Relaxed structures: Nb3Ge

In Nb3Ge, one Ge atom in 8 was replaced by Al or Sb. All runs used one cell of 32 atoms, in which the atoms and the lattice relaxed.

Al substituting for Ge in Nb3Ge (Pm-3n), 1 in 8, relaxed in r2SCAN (VASP):
{"group": "Im-3", "cell": {"a": 10.298}, "sites": [["Al", "2a", 0, 0, 0], ["Ge", "6b", 0, 0, 0.5], ["Ge", "8c", 0.25, 0.25, 0.25], ["Nb", "24g", 0, 0.2485, 0.3754], ["Nb", "24g", 0, 0.2522, 0.1244]]}

Al substituting for Ge in Nb3Ge (Pm-3n), 1 in 8, relaxed in PBEsol (Quantum ESPRESSO):
{"group": "Im-3", "cell": {"a": 10.214}, "sites": [["Al", "2a", 0, 0, 0], ["Ge", "6b", 0, 0, 0.5], ["Ge", "8c", 0.25, 0.25, 0.25], ["Nb", "24g", 0, 0.2487, 0.3749], ["Nb", "24g", 0, 0.2522, 0.1249]]}

Sb substituting for Ge in Nb3Ge (Pm-3n), 1 in 8, relaxed in r2SCAN (VASP):
{"group": "Im-3", "cell": {"a": 10.325}, "sites": [["Ge", "6b", 0, 0, 0.5], ["Ge", "8c", 0.25, 0.25, 0.25], ["Nb", "24g", 0, 0.2492, 0.3758], ["Nb", "24g", 0, 0.2553, 0.1261], ["Sb", "2a", 0, 0, 0]]}

Sb substituting for Ge in Nb3Ge (Pm-3n), 1 in 8, relaxed in PBEsol (Quantum ESPRESSO):
{"group": "Im-3", "cell": {"a": 10.24}, "sites": [["Ge", "6b", 0, 0, 0.5], ["Ge", "8c", 0.25, 0.25, 0.25], ["Nb", "24g", 0, 0.2492, 0.3753], ["Nb", "24g", 0, 0.2552, 0.1263], ["Sb", "2a", 0, 0, 0]]}
